Relaxed structures: Hg6ZnSeTe6

A uniaxial stress strained Hg6ZnSeTe6 along [0001]. Positive strain is tensile. Indices refer to the conventional cell of the ordered crystal (R3m). The atoms and the rest of the lattice relaxed, so that the only stress is the imposed one.

Hg6ZnSeTe6 (R3m), relaxed in PBEsol (VASP):
{"group": "R3m", "cell": {"a": 4.527, "c": 77.718}, "sites": [["Hg", "3a", 0, 0, 0.0028], ["Hg", "3a", 0, 0, 0.1397], ["Hg", "3a", 0, 0, 0.287], ["Hg", "3a", 0, 0, 0.5711], ["Hg", "3a", 0, 0, 0.7185], ["Hg", "3a", 0, 0, 0.8554], ["Se", "3a", 0, 0, 0.7528], ["Te", "3a", 0, 0, 0.0388], ["Te", "3a", 0, 0, 0.1757], ["Te", "3a", 0, 0, 0.323], ["Te", "3a", 0, 0, 0.4602], ["Te", "3a", 0, 0, 0.6072], ["Te", "3a", 0, 0, 0.8915], ["Zn", "3a", 0, 0, 0.4263]]}

Hg6ZnSeTe6 (R3m), -1% uniaxial strain along [0001], relaxed in PBEsol (VASP):
{"group": "R3m", "cell": {"a": 4.541, "c": 76.94}, "sites": [["Hg", "3a", 0, 0, 0.0027], ["Hg", "3a", 0, 0, 0.1395], ["Hg", "3a", 0, 0, 0.2868], ["Hg", "3a", 0, 0, 0.571], ["Hg", "3a", 0, 0, 0.7184], ["Hg", "3a", 0, 0, 0.8552], ["Se", "3a", 0, 0, 0.753], ["Te", "3a", 0, 0, 0.039], ["Te", "3a", 0, 0, 0.1758], ["Te", "3a", 0, 0, 0.3232], ["Te", "3a", 0, 0, 0.4603], ["Te", "3a", 0, 0, 0.6074], ["Te", "3a", 0, 0, 0.8916], ["Zn", "3a", 0, 0, 0.4262]]}

Hg6ZnSeTe6 (R3m), +1% uniaxial strain along [0001], relaxed in PBEsol (VASP):
{"group": "R3m", "cell": {"a": 4.513, "c": 78.494}, "sites": [["Hg", "3a", 0, 0, 0.1445], ["Hg", "3a", 0, 0, 0.2814], ["Hg", "3a", 0, 0, 0.4287], ["Hg", "3a", 0, 0, 0.7129], ["Hg", "3a", 0, 0, 0.8602], ["Hg", "3a", 0, 0, 0.9971], ["Se", "3a", 0, 0, 0.2474], ["Te", "3a", 0, 0, 0.1086], ["Te", "3a", 0, 0, 0.3929], ["Te", "3a", 0, 0, 0.5399], ["Te", "3a", 0, 0, 0.6771], ["Te", "3a", 0, 0, 0.8244], ["Te", "3a", 0, 0, 0.9614], ["Zn", "3a", 0, 0, 0.5735]]}

Hg6ZnSeTe6 (R3m), +2% uniaxial strain along [0001], relaxed in PBEsol (VASP):
{"group": "R3m", "cell": {"a": 4.5, "c": 79.271}, "sites": [["Hg", "3a", 0, 0, 0.003], ["Hg", "3a", 0, 0, 0.14], ["Hg", "3a", 0, 0, 0.2872], ["Hg", "3a", 0, 0, 0.5714], ["Hg", "3a", 0, 0, 0.7187], ["Hg", "3a", 0, 0, 0.8557], ["Se", "3a", 0, 0, 0.7525], ["Te", "3a", 0, 0, 0.0385], ["Te", "3a", 0, 0, 0.1755], ["Te", "3a", 0, 0, 0.3227], ["Te", "3a", 0, 0, 0.46], ["Te", "3a", 0, 0, 0.607], ["Te", "3a", 0, 0, 0.8912], ["Zn", "3a", 0, 0, 0.4266]]}

Hg6ZnSeTe6 (R3m), +2% uniaxial strain along [0001], other dimensions held, relaxed in PBEsol (VASP):
{"group": "R3m", "cell": {"a": 4.527, "c": 79.271}, "sites": [["Hg", "3a", 0, 0, 0.1444], ["Hg", "3a", 0, 0, 0.2814], ["Hg", "3a", 0, 0, 0.4287], ["Hg", "3a", 0, 0, 0.7129], ["Hg", "3a", 0, 0, 0.86], ["Hg", "3a", 0, 0, 0.9971], ["Se", "3a", 0, 0, 0.2475], ["Te", "3a", 0, 0, 0.1087], ["Te", "3a", 0, 0, 0.393], ["Te", "3a", 0, 0, 0.5399], ["Te", "3a", 0, 0, 0.6772], ["Te", "3a", 0, 0, 0.8244], ["Te", "3a", 0, 0, 0.9615], ["Zn", "3a", 0, 0, 0.5734]]}
